Relaxed structures: Pb2SnSeTe2

One point defect at a time was put into Pb2SnSeTe2: Se-on-Sn antisite; Se-on-Te antisite (next to 3 Pb and 3 Sn); Te interstitial. The perfect cell has 24 atoms. Its lattice was held, and the atoms relaxed.

Pb2SnSeTe2 (P3m1), relaxed in r2SCAN:
{"group": "P3m1", "cell": {"a": 4.499, "c": 11.012}, "sites": [["Pb", "1b", "1/3", "2/3", 0.178], ["Pb", "1c", "2/3", "1/3", 0.8243], ["Se", "1c", "2/3", "1/3", 0.3469], ["Sn", "1a", 0, 0, 0.4806], ["Te", "1a", 0, 0, 0.0123], ["Te", "1b", "1/3", "2/3", 0.6578]]}

Pb2SnSeTe2 (P3m1), relaxed in PBEsol:
{"group": "P3m1", "cell": {"a": 4.438, "c": 10.866}, "sites": [["Pb", "1a", 0, 0, 0.1819], ["Pb", "1b", "1/3", "2/3", 0.8275], ["Se", "1b", "1/3", "2/3", 0.3437], ["Sn", "1c", "2/3", "1/3", 0.4825], ["Te", "1a", 0, 0, 0.6547], ["Te", "1c", "2/3", "1/3", 0.0098]]}

A neutral Se-on-Sn antisite in Pb2SnSeTe2 (P3m1), 24-atom cell, spin-polarized, relaxed in r2SCAN:
24
Lattice="8.9974 0 0 -4.4987 7.792 0 0 0 11.012" pbc="T T T"
Te 2.209 3.815 0.008
Te 6.782 3.815 0.008
Pb 2.245 1.305 1.79
Pb 6.747 1.305 1.79
Pb 4.496 5.194 1.848
Pb -0.003 5.271 1.779
Te -2.203 6.369 3.844
Te 2.197 6.369 3.844
Te -0.003 2.511 3.925
Te 4.496 2.539 3.883
Se -0.003 0.327 5.172
Sn 4.496 0.084 5.697
Sn 2.339 3.98 5.678
Sn 6.653 3.98 5.678
Se 4.496 5.124 7.292
Se 2.385 1.272 7.411
Se 6.607 1.272 7.411
Se -0.003 5.133 7.367
Pb -0.003 2.601 8.916
Pb -2.253 6.561 8.889
Pb 2.247 6.561 8.889
Pb 4.496 2.649 8.953
Te -0.003 7.715 11.004
Te 4.496 7.713 10.989

A neutral Se-on-Sn antisite in Pb2SnSeTe2 (P3m1), 24-atom cell, spin-polarized, relaxed in PBEsol (doubtful):
24
Lattice="8.8762 0 0 -4.4381 7.687 0 0 0 10.8658" pbc="T T T"
Pb 2.219 1.278 1.795
Pb 6.652 1.278 1.795
Pb 4.435 5.104 1.817
Pb -0.003 5.236 1.864
Te 4.435 2.51 3.787
Te -2.229 6.332 3.776
Te 2.223 6.332 3.776
Te -0.003 2.42 3.892
Se -0.003 0.318 5.324
Sn 4.435 0.027 5.603
Sn 2.286 3.89 5.616
Sn 6.585 3.89 5.616
Se -0.003 5.072 7.194
Se 4.435 5.09 7.158
Se 2.351 1.282 7.255
Se 6.52 1.282 7.255
Pb -0.003 2.54 8.806
Pb -2.227 6.446 8.793
Pb 2.221 6.446 8.793
Pb 4.435 2.621 8.853
Te -2.162 3.791 10.832
Te 2.156 3.791 10.832
Te -0.003 7.612 10.824
Te 4.435 7.623 10.791

A neutral Se-on-Te antisite (next to 3 Pb and 3 Sn) in Pb2SnSeTe2 (P3m1), 24-atom cell, relaxed in r2SCAN:
{"group": "P3m1", "cell": {"a": 8.997, "c": 11.012}, "sites": [["Pb", "1a", 0, 0, 0.8128], ["Pb", "1c", "2/3", "1/3", 0.164], ["Pb", "3d", 0.1673, 0.3346, 0.1648], ["Pb", "3d", 0.5038, 0.0076, 0.8065], ["Se", "1a", 0, 0, 0.3615], ["Se", "1c", "2/3", "1/3", 0.6672], ["Se", "3d", 0.165, 0.33, 0.6676], ["Sn", "1b", "1/3", "2/3", 0.5067], ["Sn", "3d", 0.313, 0.1565, 0.5029], ["Te", "1b", "1/3", "2/3", 0.0066], ["Te", "3d", 0.0011, 0.5005, 0.3531], ["Te", "3d", 0.3346, 0.1673, 0.999]]}

A neutral Se-on-Te antisite (next to 3 Pb and 3 Sn) in Pb2SnSeTe2 (P3m1), 24-atom cell, relaxed in PBEsol:
{"group": "P3m1", "cell": {"a": 8.876, "c": 10.866}, "sites": [["Pb", "1a", 0, 0, 0.8167], ["Pb", "1c", "2/3", "1/3", 0.1699], ["Pb", "3d", 0.1635, 0.3271, 0.1736], ["Pb", "3d", 0.5013, 0.0027, 0.8144], ["Se", "1a", 0, 0, 0.3523], ["Se", "1c", "2/3", "1/3", 0.6571], ["Se", "3d", 0.1659, 0.3318, 0.6592], ["Sn", "1b", "1/3", "2/3", 0.5146], ["Sn", "3d", 0.3203, 0.1602, 0.5095], ["Te", "1b", "1/3", "2/3", 0.0027], ["Te", "3d", 0.0014, 0.5007, 0.3467], ["Te", "3d", 0.3346, 0.1673, 0.9921]]}

A neutral Te interstitial in Pb2SnSeTe2 (P3m1), 24-atom cell, relaxed in r2SCAN:
25
Lattice="8.9974 0 0 -4.4987 7.792 0 0 0 11.012" pbc="T T T"
Pb 6.893 1.215 1.83
Pb 2.167 1.349 1.808
Pb 4.414 5.241 1.808
Pb -0.254 5.342 1.847
Te -0.028 2.817 3.603
Te 2.045 6.407 3.603
Te 4.521 2.584 3.73
Te -2.397 6.578 3.674
Sn 8.356 0.37 5.172
Sn 2.135 3.962 5.482
Sn 4.33 0.181 5.587
Sn 6.507 3.951 5.587
Se 6.576 1.398 7.066
Se 2.483 1.701 7.163
Se 4.267 4.791 7.163
Se 0.141 5.113 7.284
Te -3.468 7.197 7.295
Pb 0.022 2.554 8.91
Pb 2.297 6.496 8.91
Pb 4.435 2.634 9.185
Pb -1.665 6.156 9.362
Te 2.148 3.954 10.843
Te 4.699 0.091 10.984
Te 6.769 3.677 10.984
Te -4.411 7.742 10.963

A neutral Te interstitial in Pb2SnSeTe2 (P3m1), 24-atom cell, relaxed in PBEsol:
25
Lattice="8.8762 0 0 -4.4381 7.687 0 0 0 10.8658" pbc="T T T"
Pb 6.842 1.175 1.831
Pb 2.191 1.38 1.761
Pb 4.338 5.1 1.761
Pb -0.306 5.301 1.812
Te -0.035 2.808 3.562
Te 1.989 6.314 3.562
Te 4.48 2.538 3.686
Te -2.425 6.525 3.679
Sn 8.253 0.36 5.086
Sn 2.159 3.878 5.356
Sn 4.276 0.067 5.522
Sn 6.518 3.95 5.522
Se 6.473 1.388 7.018
Se 2.457 1.692 7.075
Se 4.201 4.713 7.075
Se 0.105 5.064 7.116
Te -3.438 7.109 7.232
Pb -0.01 2.463 8.744
Pb 2.3 6.464 8.744
Pb 4.35 2.613 9.082
Pb -1.621 6.06 9.25
Te 2.049 3.942 10.721
Te -4.338 7.629 10.793
Te 4.651 0.104 10.865
Te 6.674 3.607 10.865
